Relaxed structures: Ti

Films of Ti with (11-20) faces were cut to different thicknesses. Each has the bulk's composition, and bare surfaces. The in-plane lattice was held at the bulk's, and all atoms relaxed.

The (11-20) surface of Ti (P63/mmc), 4.4 Å film, relaxed in PBE (VASP):
6
Lattice="4.6426 0 0 0 5.0803 0 0 0 15.9363" pbc="T T F"
Ti 3.482 1.077 6.598
Ti 1.161 4.003 6.598
Ti 1.161 1.648 7.968
Ti 3.482 3.432 7.968
Ti 3.482 1.077 9.338
Ti 1.161 4.003 9.338
